Relaxed structures: SnPtTe4

A uniaxial stress strained SnPtTe4 along [010]. Positive strain is tensile. Indices refer to the conventional cell of the ordered crystal (P2/m). On the hexagonal axes of the simpler crystal in which Sn and Pt aren't told apart, [010] is of the type <11-20>. The atoms and the rest of the lattice relaxed, so that the only stress is the imposed one.

SnPtTe4 (P2/m), -2.4% uniaxial strain along [010], relaxed in PBEsol (VASP):
{"group": "P2/m", "cell": {"a": 5.472, "b": 4.031, "c": 7.289, "beta": 91.55}, "sites": [["Pt", "1f", 0, 0.5, 0.5], ["Sn", "1a", 0, 0, 0], ["Te", "2m", 0.266, 0, 0.3593], ["Te", "2n", 0.2985, 0.5, 0.8061]]}

SnPtTe4 (P2/m), -1.2% uniaxial strain along [010], relaxed in PBEsol (VASP):
{"group": "P2/m", "cell": {"a": 5.43, "b": 4.081, "c": 7.274, "beta": 91.12}, "sites": [["Pt", "1f", 0, 0.5, 0.5], ["Sn", "1a", 0, 0, 0], ["Te", "2m", 0.2664, 0, 0.3594], ["Te", "2n", 0.2985, 0.5, 0.8055]]}

SnPtTe4 (P2/m), +1.2% uniaxial strain along [010], relaxed in PBEsol (VASP):
{"group": "P2/m", "cell": {"a": 5.364, "b": 4.18, "c": 7.236, "beta": 90.26}, "sites": [["Pt", "1f", 0, 0.5, 0.5], ["Sn", "1a", 0, 0, 0], ["Te", "2m", 0.2668, 0, 0.3597], ["Te", "2n", 0.2984, 0.5, 0.8045]]}

SnPtTe4 (P2/m), +2.4% uniaxial strain along [010], relaxed in PBEsol (VASP):
{"group": "P2/m", "cell": {"a": 5.333, "b": 4.229, "c": 7.219, "beta": 90.19}, "sites": [["Pt", "1f", 0, 0.5, 0.5], ["Sn", "1a", 0, 0, 0], ["Te", "2m", 0.2672, 0, 0.6403], ["Te", "2n", 0.2983, 0.5, 0.1962]]}

SnPtTe4 (P2/m), +2.4% uniaxial strain along [010], other dimensions held, relaxed in PBEsol (VASP):
{"group": "P2/m", "cell": {"a": 5.396, "b": 4.229, "c": 7.256, "beta": 90.7}, "sites": [["Pt", "1f", 0, 0.5, 0.5], ["Sn", "1a", 0, 0, 0], ["Te", "2m", 0.264, 0, 0.3619], ["Te", "2n", 0.2966, 0.5, 0.8055]]}
